Relaxed structures: Ti3Al7

In Ti3Al7, every Al atom was replaced by Co, Cu or Ga. Each began in the structure of Ti3Al7, and the atoms and the lattice relaxed within its symmetry.

Ti3Al7 (C2/m), relaxed in PBEsol (VASP):
{"group": "C2/m", "cell": {"a": 14.461, "b": 3.885, "c": 5.616, "beta": 99.65}, "sites": [["Al", "2c", 0, 0, 0.5], ["Al", "4i", 0.0979, 0.5, 0.7978], ["Al", "4i", 0.1052, 0.5, 0.2942], ["Al", "4i", 0.2049, 0, 0.1039], ["Ti", "2a", 0, 0, 0], ["Ti", "4i", 0.1904, 0, 0.5918]]}

Ti3Al7 (C2/m), relaxed in SG4 (VASP):
{"group": "C2/m", "cell": {"a": 14.465, "b": 3.887, "c": 5.618, "beta": 99.64}, "sites": [["Al", "2c", 0, 0, 0.5], ["Al", "4i", 0.0979, 0.5, 0.7977], ["Al", "4i", 0.1051, 0.5, 0.2941], ["Al", "4i", 0.2049, 0, 0.1037], ["Ti", "2a", 0, 0, 0], ["Ti", "4i", 0.1904, 0, 0.5919]]}

Ti3Ga7 (C2/m), relaxed in SG4 (VASP):
{"group": "C2/m", "cell": {"a": 14.474, "b": 3.824, "c": 5.551, "beta": 99.16}, "sites": [["Ga", "2c", 0, 0, 0.5], ["Ga", "4i", 0.0947, 0.5, 0.7959], ["Ga", "4i", 0.1079, 0.5, 0.2909], ["Ga", "4i", 0.2085, 0, 0.1085], ["Ti", "2a", 0, 0, 0], ["Ti", "4i", 0.187, 0, 0.5956]]}

Ti3Cu7 (C2/m), held on the lattice of Ti3Al7, spin-polarized, relaxed in PBEsol (VASP):
{"group": "C2/m", "cell": {"a": 14.461, "b": 3.885, "c": 5.616, "beta": 99.65}, "sites": [["Cu", "2c", 0, 0, 0.5], ["Cu", "4i", 0.0936, 0.5, 0.3143], ["Cu", "4i", 0.1, 0.5, 0.811], ["Cu", "4i", 0.1903, 0, 0.1108], ["Ti", "2a", 0, 0, 0], ["Ti", "4i", 0.2068, 0, 0.625]]}
